Relaxed structures: Ti11NbNi12Ag6

A second Nb atom was put on Ti sites at different distances from the first, in Nb-doped Ti2Ni2Ag. All runs used one cell of 30 atoms, in which the atoms and the lattice relaxed.

Ti11NbNi12Ag6 (Amm2), relaxed in PBEsol:
{"group": "Amm2", "cell": {"a": 8.85, "b": 9.709, "c": 9.698}, "sites": [["Ag", "4e", 0.5, 0.2498, 0.7502], ["Ag", "8f", 0.167, 0.2489, 0.2502], ["Nb", "2a", 0, 0, 0.6783], ["Ni", "2b", 0.5, 0, 0.1286], ["Ni", "2b", 0.5, 0, 0.8726], ["Ni", "4c", 0.1755, 0, 0.1268], ["Ni", "4c", 0.1863, 0, 0.8728], ["Ni", "4e", 0.5, 0.1273, 0.4994], ["Ni", "8f", 0.1579, 0.128, 0.4994], ["Ti", "2a", 0, 0, 0.3262], ["Ti", "4c", 0.3329, 0, 0.335], ["Ti", "4c", 0.3349, 0, 0.6624], ["Ti", "4d", 0, 0.1597, 0.9985], ["Ti", "8f", 0.3344, 0.1705, 0.0015]]}

Ti5NbNi6Ag3 (Cm), close pair, relaxed in PBEsol:
{"group": "Cm", "cell": {"a": 9.705, "b": 9.704, "c": 8.889, "beta": 90.09}, "sites": [["Ag", "4b", 0.2502, 0.2515, 0.167], ["Ag", "4b", 0.2502, 0.2501, 0.4996], ["Ag", "4b", 0.2505, 0.2511, 0.8333], ["Nb", "2a", 0.1546, 0, 0.3347], ["Nb", "2a", 0.1811, 0, 0.9985], ["Ni", "2a", 0.1268, 0.5, 0.8265], ["Ni", "2a", 0.1272, 0.5, 0.1835], ["Ni", "2a", 0.1285, 0.5, 0.4912], ["Ni", "2a", 0.3736, 0, 0.4955], ["Ni", "2a", 0.3742, 0, 0.8152], ["Ni", "2a", 0.3748, 0, 0.1924], ["Ni", "4b", 0.4985, 0.3719, 0.1427], ["Ni", "4b", 0.4986, 0.3729, 0.5173], ["Ni", "4b", 0.4996, 0.3717, 0.8377], ["Ti", "2a", 0.1667, 0, 0.6677], ["Ti", "2a", 0.3224, 0.5, 0.9992], ["Ti", "2a", 0.329, 0.5, 0.668], ["Ti", "2a", 0.3399, 0.5, 0.3328], ["Ti", "4b", 0.0014, 0.3212, 0.3341], ["Ti", "4b", 0.0026, 0.3342, 0.6653], ["Ti", "4b", 0.4989, 0.1574, 0.0003]]}

Ti5NbNi6Ag3 (Cmmm), middle pair, relaxed in PBEsol:
{"group": "Cmmm", "cell": {"a": 9.676, "b": 9.71, "c": 8.907}, "sites": [["Ag", "4f", 0.25, 0.25, 0.5], ["Ag", "8m", 0.25, 0.25, 0.1672], ["Nb", "4g", 0.1845, 0.5, 0], ["Ni", "4h", 0.1281, 0, 0.5], ["Ni", "4j", 0, 0.3733, 0.5], ["Ni", "8n", 0, 0.3719, 0.1527], ["Ni", "8o", 0.1264, 0, 0.1919], ["Ti", "4i", 0, 0.1553, 0], ["Ti", "8n", 0, 0.1736, 0.3353], ["Ti", "8o", 0.1618, 0.5, 0.3341]]}

Ti5NbNi6Ag3 (Cm), far pair, relaxed in PBEsol:
{"group": "Cm", "cell": {"a": 9.703, "b": 9.713, "c": 8.886, "beta": 90.02}, "sites": [["Ag", "4b", 0.2498, 0.2505, 0.8334], ["Ag", "4b", 0.2501, 0.2512, 0.1671], ["Ag", "4b", 0.2501, 0.2491, 0.4995], ["Nb", "2a", 0.1787, 0, 0.0003], ["Nb", "2a", 0.3329, 0.5, 0.6671], ["Ni", "2a", 0.1254, 0.5, 0.832], ["Ni", "2a", 0.1263, 0.5, 0.1729], ["Ni", "2a", 0.1279, 0.5, 0.4955], ["Ni", "2a", 0.3729, 0, 0.1847], ["Ni", "2a", 0.3729, 0, 0.8139], ["Ni", "2a", 0.3733, 0, 0.5008], ["Ni", "4b", 0.0004, 0.1272, 0.4972], ["Ni", "4b", 0.4997, 0.3723, 0.8433], ["Ni", "4b", 0.4998, 0.3722, 0.1596], ["Ti", "2a", 0.1635, 0, 0.6648], ["Ti", "2a", 0.1647, 0, 0.3344], ["Ti", "2a", 0.3274, 0.5, 0.0022], ["Ti", "2a", 0.3345, 0.5, 0.3308], ["Ti", "4b", 0.001, 0.33, 0.3338], ["Ti", "4b", 0.0017, 0.3295, 0.6657], ["Ti", "4b", 0.497, 0.161, 0.0006]]}
